Orthorhombic Cs2PbGeI6 from first principles

This crystal was modelled from Cs2PbSnI6 (Pmc21; itself made from CsPbBr3 by substitution) by replacing Sn by Ge.

LDA: plane-wave DFT (VASP), gave the structure
PBE0@PBE: hybrid DFT (GPAW), at the LDA geometry
SevenNet-0: machine-learned potential, relaxed for itself
MS2: meta-GGA DFT (GPAW), at the LDA geometry

Computing times, on virtual CPUs of a shared server
Method | k-points | One run
LDA (VASP) | 5×1×2 | not given
MS2 (GPAW) | 5×1×2 | 21 min on 8 CPUs
PBE0@PBE (GPAW) | 3×1×1 | 50 s on 6 CPUs
SevenNet-0 | n/a | under 1 s on 1 CPU
One run is the wall time to compute the 20-atom cell from scratch, at fixed geometry with those k-points, plus any analysis of its bands, orbitals and charges, which differs between methods.

The PBE0@PBE k-mesh misses a band edge, which was reached by a step of 0.22 eV along the LDA bands. Spin-orbit coupling is left out of the properties listed below, though the crystal holds I and Pb. The formation energy's elemental references include the I2 molecule.

Property | Method and value
Band gap (eV) | LDA gives 2.01, PBE0@PBE gives 3.48, MS2 gives 2.27
Formation energy (eV/atom) | LDA gives −1.243, SevenNet-0 gives −1.093
Volume per atom (Å³) | LDA gives 39.32, SevenNet-0 gives 46.45
Harmonic-mean electron mass (m_e) | LDA gives 0.495

In LDA the gap is nearly direct; the valence edge is mainly I p.

At 0 K, SevenNet-0 finds it unstable, with imaginary vibration at the zone centre (down to 49i cm⁻¹).

Orthorhombic, Pmc21 (No. 26), with a = 4.513 Å, b = 17.119 Å, c = 10.179 Å
Ge 2b (1/2, 0.1876, 0.3381)
I 2b (1/2, 0.3592, 0.4550), 2a (0, 0.5339, 0.2989), 2b (1/2, 0.2456, 0.8492), 2a (0, 0.2440, 0.1724), 2a (0, 0.1352, 0.5203), 2b (1/2, 0.0426, 0.2086)
Cs 2b (1/2, 0.4195, 0.0817), 2a (0, 0.0771, 0.9192)
Pb 2a (0, 0.6916, 0.1566)

Ge has 6 I at 2.81 to 3.17 Å; Pb has 6 I at 3.06 to 3.27 Å.